Cubic Ti3GaB from first principles

Ti3GaB was built from Ti3GaC (Pm-3m) by replacing C by B.

Structure relaxed by r2SCAN in our DFT code. Also run on that structure: RPA@r2SCAN (VASP). Relaxed separately: the hybrid HSE06 (our DFT code) and PBEsol (our DFT code).

Computing times, on virtual CPUs of a shared AMD EPYC server
Method | k-points | One run
r2SCAN (our DFT code) | 8×8×8 | 21 s on 1 CPU
r2SCAN (VASP) | 8×8×8 | not given
PBEsol (our DFT code) | 8×8×8 | 11 s on 1 CPU
LAK (VASP) | 8×8×8 | not given
mBEEF (VASP) | 8×8×8 | not given
HSE12 (our DFT code) | 8×8×8 | 31 s on 4 CPUs
HSE06 (our DFT code) | 8×8×8 | 31 s on 4 CPUs
RPA@r2SCAN (VASP) | n/a | not given
PBEsol+DMFT (w2dynamics) | 16×16×16 | not given
One run is the wall time to compute the 5-atom cell from scratch, at fixed geometry with those k-points, plus any analysis of its bands, orbitals and charges, which differs between methods. The RPA's time for a cell covers about twenty starts of its program, on the primitive cell and several k-meshes, which count as one run. DMFT's k-points and times are for primitive cells, which can have fewer atoms, and one run covers its bands and all the iterations of its loop.

The RPA's numerical error is about 5 meV per atom in a crystal with a clear gap and 15 in one without, or at times three times that, so it doesn't resolve smaller differences.

The crystal is cubic (Pm-3m). Its primitive cell in POSCAR format:
Ti3GaB
1.0
4.233 0 0
0 4.233 0
0 0 4.233
B Ti Ga
1 3 1
Direct
0.5 0.5 0.5
0 0.5 0.5
0.5 0 0.5
0.5 0.5 0
0 0 0

Formation energy (eV/atom): r2SCAN gives −0.485, HSE06 gives −0.512, PBEsol gives −0.444, RPA@r2SCAN gives −0.420
Volume per atom (Å³): r2SCAN gives 15.17, HSE06 gives 15.00, PBEsol gives 14.87
Bulk modulus (GPa): HSE06 gives 145, PBEsol gives 138
Shear modulus (GPa): HSE06 gives 114, PBEsol gives 102
Debye temperature from elasticity (K): HSE06 gives 638, PBEsol gives 603
Highest TO phonon at Γ (cm⁻¹): r2SCAN gives 723, HSE06 gives 749, PBEsol gives 734

It has no band gap in r2SCAN. It has none in HSE12 or HSE06 either. Dynamical mean-field theory (PBEsol+DMFT in w2dynamics; U = 3.7 eV and J = 0.57 eV on Ti d) describes the paramagnet at 600 K. Such results depend on U and J. The paramagnet is a Fermi liquid. It has a mass enhancement of 1.2 and no large unscreened d moment.

At 0 K, r2SCAN finds no imaginary vibration at the zone centre.